Relaxed structures: CaF2

One point defect at a time was put into CaF2: F vacancy; Ca vacancy; O interstitial. The perfect cell has 24 atoms. Its lattice was held, and the atoms relaxed.

A neutral F vacancy in CaF2 (Fm-3m), 24-atom cell, spin-polarized, relaxed in PBE:
{"group": "F-43m", "cell": {"a": 11.022}, "sites": [["Ca", "16e", 0.1241, 0.1241, 0.6241], ["Ca", "16e", 0.1246, 0.1246, 0.1246], ["F", "4a", 0, 0, 0], ["F", "4b", 0, 0, 0.5], ["F", "4c", 0.25, 0.25, 0.25], ["F", "24f", 0, 0, 0.2501], ["F", "24g", 0.002, 0.25, 0.75]]}

A neutral Ca vacancy in CaF2 (Fm-3m), 24-atom cell, spin-polarized, relaxed in PBE:
{"group": "Fm-3m", "cell": {"a": 11.022}, "sites": [["Ca", "4b", 0, 0, 0.5], ["Ca", "24d", 0, 0.25, 0.25], ["F", "32f", 0.1232, 0.1232, 0.3768], ["F", "32f", 0.1337, 0.1337, 0.1337]]}

A neutral O interstitial in CaF2 (Fm-3m), 24-atom cell, relaxed in PBE:
{"group": "R3m", "cell": {"a": 7.794, "c": 19.091}, "sites": [["Ca", "3a", 0, 0, 0.0106], ["Ca", "3a", 0, 0, 0.5107], ["Ca", "9b", 0.0018, 0.5009, 0.0071], ["Ca", "9b", 0.171, 0.3421, 0.8391], ["F", "3a", 0, 0, 0.1311], ["F", "3a", 0, 0, 0.3679], ["F", "3a", 0, 0, 0.6327], ["F", "3a", 0, 0, 0.7886], ["F", "9b", 0.0092, 0.5046, 0.8839], ["F", "9b", 0.0184, 0.5092, 0.6291], ["F", "9b", 0.0303, 0.5151, 0.1301], ["F", "9b", 0.1686, 0.3373, 0.7153], ["O", "3a", 0, 0, 0.8664]]}
